Relaxed structures: Ir2In3

The outermost plane of In on both faces of a (0001) film of Ir2In3 was replaced by Zn, Ga or Cd. The film has 10 atoms in its cell. They relaxed, at the in-plane lattice that an earlier step gave it.

A (0001) film of Ir2In3, about 11 Å thick, relaxed in PBEsol:
10
Lattice="4.4899 0 0 -2.2449 3.8883 0 0 0 22.429" pbc="T T F"
In 0 2.592 6.523
Ir 2.245 1.296 7.661
In 0 0 8.443
Ir 0 2.592 9.325
In 2.245 1.296 10.393
In 0 2.592 12.036
Ir 2.245 1.296 13.104
In 0 0 13.986
Ir 0 2.592 14.768
In 2.245 1.296 15.906

A (0001) film of Ir2In3, about 11 Å thick, relaxed in r2SCAN:
10
Lattice="4.4899 0 0 -2.2449 3.8883 0 0 0 22.429" pbc="T T F"
In 0 2.592 6.491
Ir 2.245 1.296 7.624
In 0 0 8.421
Ir 0 2.592 9.322
In 2.245 1.296 10.382
In 0 2.592 12.047
Ir 2.245 1.296 13.107
In 0 0 14.008
Ir 0 2.592 14.805
In 2.245 1.296 15.938

A (0001) film of Ir2In3, about 11 Å thick, with Zn for the outermost In, relaxed in PBEsol:
10
Lattice="4.4899 0 0 -2.2449 3.8883 0 0 0 22.383" pbc="T T F"
Zn 0 2.592 6.758
Ir 2.245 1.296 7.735
In 0 0 8.321
Ir 0 2.592 9.274
In 2.245 1.296 10.413
In 0 2.592 11.97
Ir 2.245 1.296 13.109
In 0 0 14.062
Ir 0 2.592 14.648
Zn 2.245 1.296 15.625

A (0001) film of Ir2In3, about 11 Å thick, with Zn for the outermost In, relaxed in r2SCAN:
10
Lattice="4.4899 0 0 -2.2449 3.8883 0 0 0 22.383" pbc="T T F"
Zn 0 2.592 6.745
Ir 2.245 1.296 7.699
In 0 0 8.295
Ir 0 2.592 9.274
In 2.245 1.296 10.4
In 0 2.592 11.983
Ir 2.245 1.296 13.109
In 0 0 14.088
Ir 0 2.592 14.684
Zn 2.245 1.296 15.638

A (0001) film of Ir2In3, about 11 Å thick, with Ga for the outermost In, relaxed in PBEsol:
10
Lattice="4.4899 0 0 -2.2449 3.8883 0 0 0 22.383" pbc="T T F"
Ga 0 2.592 6.767
Ir 2.245 1.296 7.625
In 0 0 8.386
Ir 0 2.592 9.3
In 2.245 1.296 10.361
In 0 2.592 12.022
Ir 2.245 1.296 13.083
In 0 0 13.997
Ir 0 2.592 14.758
Ga 2.245 1.296 15.616

A (0001) film of Ir2In3, about 11 Å thick, with Ga for the outermost In, relaxed in r2SCAN:
10
Lattice="4.4899 0 0 -2.2449 3.8883 0 0 0 22.383" pbc="T T F"
Ga 0 2.592 6.753
Ir 2.245 1.296 7.591
In 0 0 8.363
Ir 0 2.592 9.295
In 2.245 1.296 10.351
In 0 2.592 12.032
Ir 2.245 1.296 13.088
In 0 0 14.02
Ir 0 2.592 14.792
Ga 2.245 1.296 15.63

A (0001) film of Ir2In3, about 11 Å thick, with Cd for the outermost In, relaxed in PBEsol:
10
Lattice="4.4899 0 0 -2.2449 3.8883 0 0 0 22.383" pbc="T T F"
Cd 0 2.592 6.494
Ir 2.245 1.296 7.754
In 0 0 8.358
Ir 0 2.592 9.268
In 2.245 1.296 10.426
In 0 2.592 11.957
Ir 2.245 1.296 13.115
In 0 0 14.025
Ir 0 2.592 14.629
Cd 2.245 1.296 15.889

A (0001) film of Ir2In3, about 11 Å thick, with Cd for the outermost In, relaxed in r2SCAN:
10
Lattice="4.4899 0 0 -2.2449 3.8883 0 0 0 22.383" pbc="T T F"
Cd 0 2.592 6.455
Ir 2.245 1.296 7.722
In 0 0 8.339
Ir 0 2.592 9.266
In 2.245 1.296 10.415
In 0 2.592 11.968
Ir 2.245 1.296 13.117
In 0 0 14.044
Ir 0 2.592 14.661
Cd 2.245 1.296 15.928
